Crystal record: CaCd2AsSb (P3m1)

This crystal was derived from CaMg2AsSb (P3m1) by replacing Mg by Cd.

VASP relaxed the cell in PBEsol, with PBE PAW potentials (Ca_sv, As, Cd, Sb), a 500 eV cutoff, Gaussian smearing of 0.1 eV. That geometry also served for the hybrid HSE06 (VASP). A copy was also relaxed with the machine-learned potential PET-OMat-S and r2SCAN (VASP).

Computing times, on virtual CPUs of a shared Intel Xeon server
Method | k-points | One run
PBEsol (VASP) | 10×10×5 | 74 s on 1 CPU
r2SCAN (VASP) | 10×10×5 | 4.3 min on 2 CPUs
HSE06 (VASP) | 6×6×3 | 6.5 min on 16 CPUs
r2SCANh (VASP) | 4×4×2 | 2.3 min on 8 CPUs
PET-OMat-S | n/a | under 1 s on 1 CPU
One run is the wall time to compute the 5-atom cell from scratch, at fixed geometry with those k-points, plus any analysis of its bands, orbitals and charges, which differs between methods. Semilocal runs correct the energies, forces and stresses of r2SCANh (VASP) for a coarse k-mesh, and a single run's time leaves them out.

Spin-orbit coupling is left out of the properties listed below, though the crystal holds Sb.

data_CaCd2AsSb
_symmetry_space_group_name_H-M 'P3m1'
_symmetry_Int_Tables_number 156
_cell_length_a 4.511
_cell_length_b 4.511
_cell_length_c 7.303
_cell_angle_alpha 90
_cell_angle_beta 90
_cell_angle_gamma 120
loop_
_atom_site_label
_atom_site_fract_x
_atom_site_fract_y
_atom_site_fract_z
Cd1 0.3333 0.6667 0.3472
Cd2 0.6667 0.3333 0.6069
Ca1 0 0 0.0045
As1 0.6667 0.3333 0.2222
Sb1 0.3333 0.6667 0.754

Property | PBEsol | HSE06 | PET-OMat-S | r2SCAN
Band gap (eV) | 0.03 | 0.45 | n/a | 0.18
Formation energy (eV/atom) | −0.505 | n/a | −0.504 | −0.647
Volume per atom (Å³) | 25.74 | n/a | 27.12 | 26.66
Bulk modulus (GPa) | 49 | n/a | 43 | 49
Shear modulus (GPa) | 25 | n/a | 22 | 26
Debye temperature from elasticity (K) | 230 | n/a | 218 | 238
Highest TO phonon at Γ (cm⁻¹) | 173 | n/a | 167 | 176

The PBEsol gap is so narrow that the bands may be crossed or inverted.

At 0 K, PBEsol finds no imaginary vibration at the zone centre.